Relaxed structures: ScCuO2

The amount of As in ScCuO2 was varied, by putting it in place of one O atom in cells of 52, 28 and 16 atoms. In each cell the atoms and the lattice relaxed.

ScCuO2 (R-3m), relaxed in PBEsol:
{"group": "R-3m", "cell": {"a": 3.202, "c": 16.933}, "sites": [["Cu", "3a", 0, 0, 0], ["O", "6c", 0, 0, 0.107], ["Sc", "3b", 0, 0, 0.5]]}

ScCuO2 (R-3m), relaxed in LC-ωPBE:
{"group": "R-3m", "cell": {"a": 3.217, "c": 17.029}, "sites": [["Cu", "3a", 0, 0, 0], ["O", "6c", 0, 0, 0.1073], ["Sc", "3b", 0, 0, 0.5]]}

As substituting for O in ScCuO2 (R-3m), 3.85% As, spin-polarized, relaxed in PBEsol:
52
Lattice="-4.7675 4.5979 -5.5526 6.5046 1.8061 -5.7043 -1.5412 -6.5461 -5.6817" pbc="T T T"
As -0.097 0.065 -16.016
Sc 1.82 -1.079 -14.162
Sc -1.584 -1.067 -13.955
Sc 0.112 1.873 -13.9
O 0.156 -1.889 -13.128
O -1.471 0.814 -13.059
O 1.71 0.77 -13.113
Cu 3.711 -2.459 -11.268
Cu -0.048 -1.81 -11.311
Cu 1.661 0.903 -11.293
Cu -2.904 -1.888 -11.211
Cu -1.517 0.742 -11.247
Cu 0.178 3.807 -11.196
O 1.664 -4.693 -9.527
O 0.032 -1.909 -9.495
O 3.289 -1.858 -9.461
O 1.652 0.92 -9.475
O -3.082 -1.887 -9.389
O -4.788 0.838 -9.394
O -1.583 0.86 -9.438
O 3.293 3.593 -9.43
O 0.052 3.661 -9.375
Sc 1.68 -2.847 -8.57
Sc 0.062 -0.06 -8.479
Sc 3.261 -0.03 -8.482
Sc -1.525 -2.845 -8.361
Sc -3.172 -0.063 -8.383
Sc -1.543 2.694 -8.436
Sc 1.69 2.731 -8.383
O 0.094 -3.833 -7.49
O 1.656 -1.005 -7.514
O 4.953 -0.884 -7.473
O -3.148 -3.762 -7.383
O -1.518 -0.958 -7.416
O -3.172 1.804 -7.384
O 0.056 1.781 -7.424
O 3.276 1.782 -7.398
O -1.624 4.544 -7.348
Cu -3.586 3.994 -6.084
Cu -0.043 -3.918 -5.666
Cu 1.654 -1.027 -5.722
Cu -1.606 -0.836 -5.622
Cu -3.139 1.674 -5.555
Cu 3.997 1.756 -5.631
Cu -0.119 1.855 -5.625
O 1.68 -0.981 -3.932
O -1.688 -0.915 -3.828
O -0.073 1.932 -3.823
Sc -0.005 -1.841 -3.004
Sc 1.569 0.948 -3.029
Sc -1.601 0.896 -2.675
O 0.083 -0.055 -2.056

As substituting for O in ScCuO2 (R-3m), 3.85% As, spin-polarized, relaxed in r2SCAN:
52
Lattice="-4.7649 4.6055 -5.5655 6.5562 1.8028 -5.77 -1.5264 -6.5896 -5.7339" pbc="T T T"
As -0.096 0.076 -16.128
Sc 1.883 -1.117 -14.3
Sc -1.522 -1.102 -14.057
Sc 0.176 1.844 -13.998
O 0.228 -1.94 -13.239
O 1.788 0.734 -13.224
O -1.411 0.784 -13.133
Cu 3.675 -2.38 -11.369
Cu 0.077 -1.878 -11.405
Cu 1.735 0.842 -11.39
Cu -2.938 -1.949 -11.3
Cu -1.479 0.767 -11.314
Cu 0.196 3.776 -11.275
O 1.696 -4.726 -9.591
O 0.082 -1.934 -9.575
O 1.694 0.897 -9.559
O -3.067 -1.917 -9.471
O 3.328 -1.885 -9.537
O -1.549 0.848 -9.496
O 3.345 3.587 -9.527
O -4.773 0.829 -9.44
O 0.086 3.663 -9.441
Sc 1.721 -2.877 -8.616
Sc 3.316 -0.049 -8.562
Sc -1.493 -2.88 -8.458
Sc 0.103 -0.081 -8.538
Sc -1.509 2.69 -8.485
Sc 1.736 2.721 -8.465
Sc -3.145 -0.085 -8.447
O 1.708 -1.02 -7.567
O 0.12 -3.858 -7.546
O -3.115 -3.816 -7.468
O -1.487 -0.998 -7.479
O 5.008 -0.914 -7.55
O 0.109 1.768 -7.481
O 3.348 1.776 -7.488
O -3.138 1.783 -7.426
O -1.575 4.545 -7.394
Cu -3.672 3.974 -6.036
Cu 1.706 -1.035 -5.764
Cu -0.007 -3.896 -5.711
Cu -1.593 -0.911 -5.673
Cu -0.038 1.848 -5.67
Cu 3.934 1.781 -5.667
Cu -3.129 1.671 -5.592
O 1.697 -0.989 -3.963
O -1.675 -0.94 -3.867
O -0.041 1.923 -3.859
Sc 0.014 -1.863 -3.018
Sc 1.6 0.938 -3.021
Sc -1.585 0.888 -2.727
O 0.095 -0.069 -2.069

As substituting for O in ScCuO2 (R-3m), 3.85% As, spin-polarized, relaxed in HSE06:
52
Lattice="-4.755 4.6363 -5.5788 6.564 1.8064 -5.8091 -1.504 -6.6157 -5.7494" pbc="T T T"
As -0.105 0.126 -16.163
Sc 1.929 -1.131 -14.324
Sc -1.45 -1.105 -14.084
Sc 0.195 1.88 -14.089
O 0.28 -1.968 -13.285
O 1.809 0.746 -13.303
O -1.364 0.798 -13.172
Cu 3.689 -2.357 -11.435
Cu 0.193 -1.933 -11.437
Cu 1.769 0.83 -11.447
Cu -2.993 -1.959 -11.34
Cu -1.447 0.826 -11.344
Cu 0.244 3.777 -11.321
O 1.758 -4.747 -9.614
O 0.128 -1.937 -9.597
O 1.721 0.899 -9.598
O 3.363 3.605 -9.582
O -3.072 -1.927 -9.508
O 3.321 -1.865 -9.538
O -4.743 0.858 -9.463
O -1.524 0.865 -9.515
O 0.106 3.68 -9.465
Sc 1.758 -2.865 -8.608
Sc 0.125 -0.074 -8.568
Sc 3.344 -0.048 -8.603
Sc -1.46 -2.888 -8.52
Sc -3.127 -0.079 -8.488
Sc -1.485 2.712 -8.506
Sc 1.752 2.734 -8.541
O 0.149 -3.862 -7.586
O 1.728 -0.999 -7.584
O 5.035 -0.921 -7.602
O -3.075 -3.832 -7.534
O -1.471 -1.009 -7.529
O -3.112 1.794 -7.454
O 0.149 1.78 -7.524
O 3.408 1.803 -7.534
O -1.541 4.579 -7.424
Cu -3.809 3.926 -6.041
Cu 1.728 -1.004 -5.772
Cu 0.019 -3.896 -5.737
Cu -1.578 -0.961 -5.709
Cu 0.052 1.849 -5.702
Cu 3.681 1.834 -5.676
Cu -3.119 1.659 -5.614
O 1.714 -0.985 -3.96
O -1.659 -0.951 -3.89
O 0.006 1.925 -3.882
Sc 0.027 -1.873 -3.03
Sc 1.623 0.935 -2.984
Sc -1.561 0.904 -2.791
O 0.093 -0.063 -2.103

As substituting for O in ScCuO2 (R-3m), 3.85% As, spin-polarized, relaxed in LC-ωPBE:
52
Lattice="-4.8198 4.6113 -5.6193 6.4951 1.7939 -5.7179 -1.5733 -6.5995 -5.7653" pbc="T T T"
As -0.073 0.042 -16.115
Sc 1.77 -1.142 -14.215
Sc -1.633 -1.111 -14.09
Sc 0.019 1.859 -14.072
O 0.081 -1.977 -13.253
O 1.637 0.745 -13.236
O -1.542 0.776 -13.176
Cu 3.687 -2.642 -11.377
Cu 0.033 -1.955 -11.41
Cu 1.623 0.825 -11.398
Cu -3.073 -1.95 -11.329
Cu -1.589 0.809 -11.346
Cu 0.076 3.744 -11.306
O 1.669 -4.743 -9.591
O 0.021 -1.937 -9.576
O 1.611 0.893 -9.564
O -3.153 -1.93 -9.492
O 3.239 -1.88 -9.501
O -4.832 0.845 -9.502
O -1.626 0.862 -9.518
O 3.273 3.607 -9.501
O 0.001 3.689 -9.459
Sc 1.657 -2.861 -8.601
Sc 3.229 -0.062 -8.568
Sc -1.564 -2.885 -8.495
Sc -3.228 -0.084 -8.497
Sc 0.017 -0.078 -8.548
Sc -1.593 2.701 -8.51
Sc 1.643 2.725 -8.509
O 0.05 -3.86 -7.575
O 1.613 -1.008 -7.561
O -3.179 -3.844 -7.502
O -1.58 -1 -7.521
O 4.914 -0.931 -7.533
O -3.227 1.805 -7.456
O 0.024 1.78 -7.511
O 3.254 1.782 -7.503
O -1.66 4.557 -7.4
Cu -3.735 3.909 -6.194
Cu -0.024 -3.89 -5.73
Cu 1.66 -0.989 -5.75
Cu -1.641 -0.946 -5.709
Cu 3.34 1.815 -5.669
Cu -0.013 1.858 -5.687
Cu -3.182 1.645 -5.62
O 1.683 -0.975 -3.938
O -1.69 -0.94 -3.898
O -0.031 1.932 -3.867
Sc -0.017 -1.861 -3.026
Sc 1.578 0.945 -2.979
Sc -1.606 0.904 -2.784
O 0.042 -0.06 -2.101

As substituting for O in ScCuO2 (R-3m), 7.14% As, spin-polarized, relaxed in PBEsol:
28
Lattice="4.9686 -0.6789 -5.7023 -3.1252 -3.4969 -5.4199 -1.4978 4.9319 -5.8172" pbc="T T T"
O 1.841 1.557 -13.175
O -1.316 1.538 -13.088
O 0.258 -1.209 -12.953
Cu 1.778 -3.098 -11.47
Cu -1.414 1.279 -11.259
Cu 1.896 1.593 -11.286
Cu 0.195 -1.299 -11.139
As 3.282 3.626 -10.483
O -1.465 1.193 -9.424
O 1.679 1.188 -9.445
O 0.126 -1.498 -9.328
Sc -1.495 3.155 -8.61
Sc 3.379 0.364 -8.54
Sc -1.482 -2.535 -8.408
Sc 1.634 3.1 -8.424
Sc 1.746 -2.379 -8.278
Sc 0.166 0.341 -8.339
Sc -3.005 0.298 -8.206
O 0.049 2.258 -7.442
O -1.409 -0.61 -7.296
O 1.83 -0.564 -7.334
Cu -0.178 2.527 -5.619
Cu 2.583 -0.787 -5.543
Cu -1.568 -0.672 -5.511
O 0.045 1.956 -3.852
O 1.623 -0.941 -3.813
O -1.652 -0.854 -3.726
O 0.072 0.136 -1.998

As substituting for O in ScCuO2 (R-3m), 7.14% As, spin-polarized, relaxed in r2SCAN:
28
Lattice="4.9826 -0.6685 -5.7379 -3.1557 -3.5161 -5.4639 -1.5028 4.9526 -5.8659" pbc="T T T"
O 1.831 1.576 -13.274
O -1.333 1.547 -13.199
O 0.236 -1.21 -13.048
Cu 1.792 -3.116 -11.535
Cu 1.841 1.57 -11.371
Cu -1.395 1.328 -11.348
Cu 0.193 -1.307 -11.224
As 3.282 3.658 -10.552
O -1.472 1.213 -9.5
O 1.665 1.194 -9.504
O 0.112 -1.501 -9.403
Sc -1.508 3.182 -8.677
Sc 3.377 0.381 -8.596
Sc -1.503 -2.541 -8.468
Sc 1.637 3.116 -8.501
Sc 0.146 0.345 -8.403
Sc 1.744 -2.377 -8.342
Sc -3.037 0.313 -8.28
O 0.038 2.285 -7.491
O -1.44 -0.608 -7.354
O 1.824 -0.562 -7.389
Cu -0.185 2.492 -5.658
Cu 2.577 -0.81 -5.581
Cu -1.573 -0.685 -5.556
O 0.043 1.977 -3.891
O 1.619 -0.934 -3.83
O -1.658 -0.85 -3.759
O 0.066 0.161 -2.018

As substituting for O in ScCuO2 (R-3m), 7.14% As, spin-polarized, relaxed in HSE06:
28
Lattice="4.9742 -0.6612 -5.7708 -3.1706 -3.526 -5.5072 -1.5014 4.9493 -5.9062" pbc="T T T"
O 1.807 1.571 -13.38
O -1.34 1.541 -13.298
O 0.223 -1.234 -13.133
Cu 1.835 -3.142 -11.62
Cu -1.418 1.371 -11.424
Cu 1.819 1.581 -11.448
Cu 0.155 -1.332 -11.301
As 3.252 3.657 -10.612
O -1.479 1.221 -9.556
O 0.094 -1.52 -9.47
O 1.653 1.202 -9.548
Sc 3.362 0.386 -8.653
Sc -1.515 3.18 -8.714
Sc -1.51 -2.551 -8.512
Sc 0.13 0.339 -8.487
Sc 1.636 3.108 -8.536
Sc 1.738 -2.381 -8.422
Sc -3.048 0.307 -8.342
O 1.815 -0.571 -7.482
O 0.034 2.278 -7.526
O -1.453 -0.607 -7.413
Cu -0.185 2.484 -5.681
Cu 2.441 -0.822 -5.632
Cu -1.521 -0.679 -5.599
O 0.045 1.993 -3.917
O -1.644 -0.854 -3.794
O 1.633 -0.937 -3.803
O 0.056 0.17 -2.052

As substituting for O in ScCuO2 (R-3m), 7.14% As, spin-polarized, relaxed in LC-ωPBE:
28
Lattice="4.9893 -0.6331 -5.7596 -3.135 -3.4925 -5.4439 -1.4697 4.969 -5.8898" pbc="T T T"
O 1.877 1.638 -13.314
O -1.272 1.604 -13.231
O 0.287 -1.159 -13.054
Cu 1.918 -3.083 -11.533
Cu -1.365 1.425 -11.366
Cu 1.885 1.639 -11.395
Cu 0.208 -1.279 -11.231
As 3.288 3.728 -10.57
O -1.446 1.248 -9.509
O 1.683 1.232 -9.518
O 0.136 -1.487 -9.41
Sc -1.475 3.212 -8.675
Sc 3.39 0.426 -8.616
Sc -1.473 -2.51 -8.461
Sc 1.662 3.138 -8.539
Sc 0.164 0.377 -8.436
Sc 1.772 -2.326 -8.347
Sc -3.007 0.342 -8.286
O 0.076 2.321 -7.5
O -1.41 -0.564 -7.361
O 1.846 -0.519 -7.427
Cu -0.172 2.497 -5.67
Cu 2.559 -0.787 -5.603
Cu -1.477 -0.637 -5.554
O 0.039 1.999 -3.91
O 1.618 -0.93 -3.808
O -1.645 -0.846 -3.761
O 0.076 0.186 -2.034

As substituting for O in ScCuO2 (R-3m), 12.5% As, spin-polarized, relaxed in PBEsol:
16
Lattice="3.2401 -5.5763 -0.1411 -6.4801 0.0001 -0.0009 -0.0008 -3.864 -5.7681" pbc="T T T"
Cu -4.492 -6.776 -5.717
Cu -1.589 -6.777 -5.716
As -6.281 -3.523 -4.873
O -1.387 -6.571 -3.89
O 1.789 -6.571 -3.888
O -3.039 -3.688 -3.875
Sc -4.578 -4.706 -2.944
Sc -1.5 -4.705 -2.947
Sc -3.039 -1.937 -2.796
Sc -6.279 -1.849 -2.624
O -3.038 -5.595 -2.059
O 0.2 -5.621 -1.782
O -4.677 -2.91 -1.794
O -1.402 -2.909 -1.794
Cu -4.295 -0.143 -0.12
Cu -1.803 -0.129 -0.099

As substituting for O in ScCuO2 (R-3m), 12.5% As, spin-polarized, relaxed in r2SCAN:
16
Lattice="3.2566 -5.6264 -0.0922 -6.4996 0.0083 -0.014 -0.0075 -3.8513 -5.7979" pbc="T T T"
Cu -1.473 -6.772 -5.741
Cu -4.604 -6.726 -5.741
Cu -1.97 -3.824 -5.717
As 0.189 -3.622 -4.885
O -1.35 -6.614 -3.899
O 1.809 -6.603 -3.878
O -3.031 -3.706 -3.858
Sc -4.575 -4.735 -2.887
Sc -1.477 -4.72 -2.946
Sc -3.028 -1.928 -2.808
Sc -6.278 -1.839 -2.717
O -3.008 -5.643 -2.059
O 0.213 -5.649 -1.754
O -4.688 -2.894 -1.801
O -1.371 -2.899 -1.803
Cu -4.427 -0.214 -0.28

As substituting for O in ScCuO2 (R-3m), 12.5% As, spin-polarized, relaxed in HSE06:
16
Lattice="3.2693 -5.6275 0.0054 -6.5372 0.0009 -0.0011 -0.0005 -3.7484 -5.7458" pbc="T T T"
Cu -4.711 -6.606 -5.627
Cu -1.414 -6.607 -5.63
As 0.199 -3.676 -4.815
O -1.382 -6.581 -3.772
O 1.794 -6.578 -3.768
O -3.064 -3.685 -3.763
Sc -4.609 -4.686 -2.81
Sc -1.519 -4.683 -2.826
Sc -3.063 -1.887 -2.781
Sc -6.331 -1.792 -2.695
O -3.059 -5.595 -1.967
O -4.742 -2.831 -1.752
O -1.383 -2.832 -1.755
O 0.204 -5.602 -1.657
Cu -1.076 -5.716 -0.152
Cu -1.842 -0.06 -0.086

As substituting for O in ScCuO2 (R-3m), 12.5% As, spin-polarized, relaxed in LC-ωPBE:
16
Lattice="3.2643 -5.6411 0.1006 -6.5296 -0.0006 0.0005 0.0001 -3.6614 -5.6499" pbc="T T T"
Cu -4.753 -6.482 -5.521
Cu -1.377 -6.482 -5.52
As 0.201 -3.775 -4.691
O -1.39 -6.552 -3.659
O 1.789 -6.552 -3.661
O -3.064 -3.68 -3.683
Sc -3.065 -1.845 -2.769
Sc -4.608 -4.646 -2.691
Sc -1.521 -4.647 -2.686
Sc -6.329 -1.729 -2.662
O -3.066 -5.551 -1.841
O -4.749 -2.768 -1.731
O -1.38 -2.768 -1.73
O 0.2 -5.567 -1.511
Cu -4.296 -0.07 -0.063
Cu -1.817 -0.076 -0.085
